Ti2AgCu (P4mm)

The starting structure is that of TiCu (P4/nmm), with 1/2 of the Cu replaced by Ag in one ordered arrangement.

Method
The geometry is from PBE (420 eV cutoff) under symmetry constraints. Values from the machine-learned potential PET-OMat-S and r2SCAN follow a separate relaxation.

Computing times, on virtual CPUs of a shared Intel Xeon (Granite Rapids) server
Method | k-points | One run
PBE | 12×12×6 | 45 s on 1 CPU
r2SCAN | 12×12×6 | 76 s on 1 CPU
PET-OMat-S | n/a | under 1 s on 1 CPU
One run is the wall time to compute the 4-atom cell from scratch, at fixed geometry with those k-points, plus any analysis of its bands, orbitals and charges, which differs between methods.

The density of states is a broadened average over interpolated bands, and can be 20% or more from the value at the Fermi level itself. The Fermi velocity is from interpolated bands, which at times puts it 10 to 20% too low.

Properties
Property | PBE | PET-OMat-S | r2SCAN
Formation energy (eV/atom) | −0.084 | −0.087 | −0.078
Volume per atom (Å³) | 15.83 | 15.75 | 15.47
Bulk modulus (GPa) | 123 | 117 | n/a
Density of states at E_F (states/eV per atom) | 0.62 | n/a | 0.58
Shear modulus (GPa) | 55 | 49 | n/a
Debye temperature from elasticity (K) | 370 | 352 | n/a
Highest phonon at Γ (cm⁻¹) | 291 | 294 | n/a
Mean Fermi velocity (10⁵ m/s) | 3.8 | n/a | 3.8

It has no band gap in PBE, and the states at the Fermi level are mainly Ti d. The force field EAM disagrees on the shear modulus, giving 28 GPa.

Stability
At 0 K, PBE finds no imaginary vibration at the zone centre.

Structure
The crystal is tetragonal (P4mm). Its primitive cell in extended XYZ format, in Å:
4
Lattice="-3.1952 0 0 0 -3.1952 0 0 0 6.2023" pbc="T T T"
Ti 0 0 2.34
Ti -1.598 -1.598 3.998
Cu 0 0 5.375
Ag -1.598 -1.598 0.692